Relaxed structures: HfPtSe4

In a sheet of HfPtSe4, a fraction x of the Se atoms was replaced by S. Every composition used one cell of 12 atoms with 8 of these sites, and the atoms and the in-plane lattice relaxed.

A sheet of HfPtSe4, relaxed in PBEsol (GPAW):
12
Lattice="3.7106 0 0 0 12.2628 0 0 0 16.4669" pbc="T T F"
Se 1.855 7.168 6.54
Se 1.855 0.797 6.737
Se 0 3.924 6.706
Se 0 10.144 6.917
Hf 0 6.169 8.146
Pt 1.855 9.099 8.227
Pt 0 12.24 8.24
Hf 1.855 2.907 8.321
Se 1.855 11.195 9.55
Se 0 8.279 9.73
Se 1.855 5.152 9.761
Se 0 1.909 9.927

A sheet of Hf2Pt2Se7S, relaxed in PBEsol (GPAW):
12
Lattice="3.6904 0 0 0 12.2065 0 0 0 16.3797" pbc="T T F"
Se 1.845 7.119 6.453
Se 1.845 0.792 6.732
Se 0 3.911 6.677
Se 0 10.091 6.884
Hf 0 6.192 8.112
Pt 1.845 9.022 8.171
Pt 0 12.164 8.23
Hf 1.845 2.922 8.303
S 0 8.236 9.538
Se 1.845 11.102 9.538
Se 1.845 5.171 9.731
Se 0 1.896 9.909

A sheet of Hf2Pt2Se3S5, relaxed in PBEsol (GPAW):
12
Lattice="3.6246 0 0 0 12.02 0 0 0 16.2881" pbc="T T F"
Se 0 3.854 6.549
S 1.812 7.022 6.59
S 1.812 0.788 6.791
Se 0 9.949 6.853
Hf 0 6.056 8.065
Pt 0 0.011 8.183
Hf 1.812 2.851 8.23
Pt 1.812 8.876 8.169
S 1.812 5.034 9.522
Se 1.812 10.963 9.512
S 0 8.079 9.557
S 0 1.917 9.708

A sheet of Hf2Pt2SeS7, relaxed in PBEsol (GPAW):
12
Lattice="3.5893 0 0 0 11.9132 0 0 0 16.2423" pbc="T T F"
S 1.795 6.919 6.572
Se 0 9.86 6.713
S 1.795 0.828 6.751
S 0 3.816 6.771
Hf 0 5.988 8.085
Pt 1.795 8.829 8.079
Pt 0 11.899 8.105
Hf 1.795 2.841 8.275
S 1.795 10.858 9.288
S 0 8.07 9.502
S 1.795 5.008 9.586
S 0 1.815 9.726

A sheet of HfPtS4, relaxed in PBEsol (GPAW):
12
Lattice="3.5703 0 0 0 11.8733 0 0 0 16.2194" pbc="T T F"
S 1.785 6.959 6.536
S 1.785 0.766 6.741
S 0 3.801 6.695
S 0 9.835 6.872
Hf 0 5.965 8.013
Pt 1.785 8.832 8.093
Pt 0 11.829 8.127
Hf 1.785 2.823 8.207
S 1.785 10.826 9.348
S 1.785 4.987 9.524
S 0 8.022 9.478
S 0 1.829 9.683
